Mn3ReNi8In4 (Pm-3m)

Mn3ReNi8In4 was built from MnCu2In (Fm-3m) by replacing Cu by Ni, then replacing 25% of the Mn by Re in an ordered pattern.

We optimised the atoms and lattice with plane-wave PBE in VASP, keeping the symmetry. For comparison we relaxed it with the machine-learned potential SevenNet-l3i5.

Computing times, on virtual CPUs of a shared server
Method | k-points | One run
PBE (VASP) | 5×5×5 | 2.1 min on 8 CPUs
SevenNet-l3i5 | n/a | 1.2 s on 1 CPU
One run is the wall time to compute the 16-atom cell from scratch, at fixed geometry with those k-points, plus any analysis of its bands, orbitals and charges, which differs between methods.

The density of states is a broadened average over interpolated bands, and can be 20% or more from the value at the Fermi level itself. The formation energy's elemental references include antiferromagnetic fcc Mn. Bulk Mn3ReNi8In4 was computed with parallel spins. At its relaxed geometry under PBE, one antiparallel start ends about 60 meV per magnetic atom higher, and no other order was tried.

The crystal is cubic (Pm-3m). Its primitive cell in POSCAR format:
Mn3ReNi8In4
1.0
0 0 -6.0735
0 -6.0735 0
-6.0735 0 0
Re Mn Ni In
1 3 8 4
Direct
0.5 0.5 0.5
0.5 0 0
0 0.5 0
0 0 0.5
0.2544 0.2544 0.2544
0.2544 0.7456 0.7456
0.7456 0.2544 0.7456
0.7456 0.7456 0.2544
0.7456 0.7456 0.7456
0.7456 0.2544 0.2544
0.2544 0.7456 0.2544
0.2544 0.2544 0.7456
0 0 0
0 0.5 0.5
0.5 0 0.5
0.5 0.5 0

Property | PBE | SevenNet-l3i5
Formation energy (eV/atom) | −0.010 | −0.006
Spin moment per atom (μB) | 0.78 | n/a
Volume per atom (Å³) | 14.00 | 13.92
Bulk modulus (GPa) | n/a | 143
Density of states within 0.4 eV of E_F (states/eV per atom) | 0.84 | n/a

It has no band gap in PBE.

At 0 K, SevenNet-l3i5 finds a vibration that is very soft or unstable. Its PBE energy of mixing from MnNi2In and ReNi2In in the Fm-3m structure is −14 meV/atom.